Relaxed structures: LiHfZr2

A uniaxial stress strained LiHfZr2 along [001]. Positive strain is tensile. Indices refer to the conventional cell of the ordered crystal (Pmm2). On the hexagonal axes of the simpler crystal in which Li and Hf aren't told apart, [001] is of the type <10-10>. The atoms and the rest of the lattice relaxed, so that the only stress is the imposed one.

LiHfZr2 (Pmm2), -1.5% uniaxial strain along [001], relaxed in PBEsol (GPAW):
{"group": "Pmm2", "cell": {"a": 3.036, "b": 5.064, "c": 5.417}, "sites": [["Hf", "1b", 0, 0.5, 0.657], ["Li", "1d", 0.5, 0.5, 0.1721], ["Zr", "1a", 0, 0, 0.9994], ["Zr", "1c", 0.5, 0, 0.5049]]}

LiHfZr2 (Pmm2), -0.75% uniaxial strain along [001], relaxed in PBEsol (GPAW):
{"group": "Pmm2", "cell": {"a": 3.025, "b": 5.055, "c": 5.458}, "sites": [["Hf", "1b", 0, 0.5, 0.6591], ["Li", "1d", 0.5, 0.5, 0.1745], ["Zr", "1a", 0, 0, 0.9967], ["Zr", "1c", 0.5, 0, 0.503]]}

LiHfZr2 (Pmm2), +0.75% uniaxial strain along [001], relaxed in PBEsol (GPAW):
{"group": "Pmm2", "cell": {"a": 3.004, "b": 5.043, "c": 5.54}, "sites": [["Hf", "1b", 0, 0.5, 0.6621], ["Li", "1d", 0.5, 0.5, 0.1786], ["Zr", "1a", 0, 0, 0.9918], ["Zr", "1c", 0.5, 0, 0.5008]]}

LiHfZr2 (Pmm2), +1.5% uniaxial strain along [001], relaxed in PBEsol (GPAW):
{"group": "Pmm2", "cell": {"a": 2.993, "b": 5.039, "c": 5.582}, "sites": [["Hf", "1b", 0, 0.5, 0.6636], ["Li", "1d", 0.5, 0.5, 0.1805], ["Zr", "1a", 0, 0, 0.989], ["Zr", "1c", 0.5, 0, 0.5001]]}

LiHfZr2 (Pmm2), +1.5% uniaxial strain along [001], other dimensions held, relaxed in PBEsol (GPAW):
{"group": "Pmm2", "cell": {"a": 3.015, "b": 5.048, "c": 5.582}, "sites": [["Hf", "1b", 0, 0.5, 0.6626], ["Li", "1d", 0.5, 0.5, 0.1795], ["Zr", "1a", 0, 0, 0.9898], ["Zr", "1c", 0.5, 0, 0.5014]]}
